Crystal record: Sr2SeS5 (P1)

This crystal was derived from BaSe3 (Pc) by replacing Ba by Sr, then replacing 83.3% of the Se by S in an ordered pattern.

Method
r2SCAN: meta-GGA DFT (our DFT code), gave the structure
HSE06: hybrid DFT (our DFT code), at the r2SCAN geometry
PBEsol: plane-wave DFT (our DFT code), relaxed for itself

Computing times, on virtual CPUs of a shared AMD EPYC server
Method | k-points | One run
r2SCAN (our DFT code) | 7×4×5 | 2.4 min on 1 CPU
PBEsol (our DFT code) | 7×4×5 | 56 s on 1 CPU
mTASK (VASP) | 7×4×5 | not given
HSE06 (our DFT code) | 4×2×3 | 60 s on 1 CPU
Hartree-Fock (our DFT code) | 4×2×3 | 2.6 min on 1 CPU
One run is the wall time to compute the 8-atom cell from scratch, at fixed geometry with those k-points, plus any analysis of its bands, orbitals and charges, which differs between methods.

The formation energy's elemental references include the S8 molecule.

Properties
Property | Method and value
Band gap (eV) | r2SCAN gives 1.14, HSE06 gives 1.83, PBEsol gives 0.76
Formation energy (eV/atom) | r2SCAN gives −1.220, PBEsol gives −1.077
Volume per atom (Å³) | r2SCAN gives 25.68, PBEsol gives 24.35
Bulk modulus (GPa) | PBEsol gives 36
Harmonic-mean electron mass (m_e) | r2SCAN gives 0.529
Harmonic-mean hole mass (m_e) | r2SCAN gives 0.80, PBEsol gives 0.53

In r2SCAN the gap is direct; the valence edge is mainly S p; the conduction edge is mainly S p and Se p. Hartree-Fock typically makes a semiconductor's gap 5.9 eV too wide. Hartree-Fock in our DFT code disagrees on the band gap, giving 8.31 eV.

Stability
At 0 K, r2SCAN finds no imaginary vibration at the zone centre.

Structure
The crystal is triclinic (P1). Its primitive cell in extended XYZ format, in Å:
8
Lattice="5.2379 0.0418 0.1318 0.0608 7.0498 -0.0312 -4.8161 -0.0634 5.4428" pbc="T T T"
S -2.391 1.552 2.863
S -0.485 0.73 2.827
S 2.021 6.307 0.154
S 2.727 2.786 1.293
S 0.317 4.214 3.914
Se -0.058 5.499 0.174
Sr -4.639 1.677 5.415
Sr -2.264 5.307 2.754

Sr has 7 S at 3.00 to 3.40 and 1 Se at 3.31 to 3.40 Å.